PdCo8 (I4/mmm)

This crystal was modelled from PdNi8 (I4/mmm) by replacing Ni by Co.

How was it computed?
The geometry is from r2SCAN (our DFT code, 500 eV cutoff) under symmetry constraints. Values from the hybrid HISS (our DFT code) and PBEsol (our DFT code) follow a separate relaxation.

Computing times, on virtual CPUs of a shared AMD EPYC server
Method | k-points | One run
r2SCAN (our DFT code) | 9×9×9 | 2.3 min on 1 CPU
PBEsol (our DFT code) | 9×9×9 | 71 s on 1 CPU
r2SCAN+rVV10 (our DFT code) | 9×9×9 | 64 s on 2 CPUs
HISS (our DFT code) | 9×9×9 | 87 s on 16 CPUs
HSE06 (our DFT code) | 9×9×9 | 1.9 min on 16 CPUs
PBEsol+DMFT (w2dynamics) | 10×10×10 | not given
One run is the wall time to compute the 9-atom cell from scratch, at fixed geometry with those k-points, plus any analysis of its bands, orbitals and charges, which differs between methods. DMFT's k-points and times are for primitive cells, which can have fewer atoms, and one run covers its bands and all the iterations of its loop.

r2SCAN tends to overstate a metal's moments. HISS tends to make a metal's bands too wide and its moments too large, so a GGA is often nearer to measurement. HISS is a doubly range-separated hybrid on PBE, with exact exchange only at middle range. Bulk PdCo8 was computed with parallel spins. At its relaxed geometry under PBEsol, one antiparallel start ends about 80 meV per magnetic atom higher, and no other order was tried.

What does the calculation predict?
Formation energy (eV/atom): r2SCAN gives 0.009, PBEsol gives 0.048
Spin moment per atom (μB): r2SCAN gives 1.69, HISS gives 1.85, PBEsol gives 1.51
Volume per atom (Å³): r2SCAN gives 11.35, HISS gives 12.58, PBEsol gives 10.95
Bulk modulus (GPa): PBEsol gives 232

It has no band gap in r2SCAN, and the states at the Fermi level are mainly Co d. It has none in HISS either. The machine-learned potential PET-OMat-S disagrees on the bulk modulus, giving 173 GPa. Local-orbital PBEsol in the program CP2K has no result, as it didn't converge within the allowed steps. Dynamical mean-field theory (PBEsol+DMFT in w2dynamics; U = 7.3 eV and J = 0.88 eV on Co d; U = 5.1 eV and J = 0.7 eV on Pd d) describes the paramagnet at 600 K. Such results depend on U and J. The paramagnet is a metal whose quasiparticles are damped, so its mass enhancement is rough. It has a mass enhancement of 2.7 and unscreened d moments of up to 1.0 μB.

What is known of its stability?
At 0 K, r2SCAN finds no imaginary vibration at the zone centre.

Where are the atoms?
The crystal is tetragonal (I4/mmm). Its primitive cell in extended XYZ format, in Å:
9
Lattice="-3.7934 3.7934 1.7743 3.7934 -3.7934 1.7743 3.7934 3.7934 -1.7743" pbc="T T T"
Co 2.483 2.483 0
Co 1.31 1.31 1.774
Co 1.31 -1.31 1.774
Co -1.31 1.31 1.774
Co 2.567 0 0
Co 5.02 0 0
Co 0 2.567 0
Co 0 5.02 0
Pd 0 0 0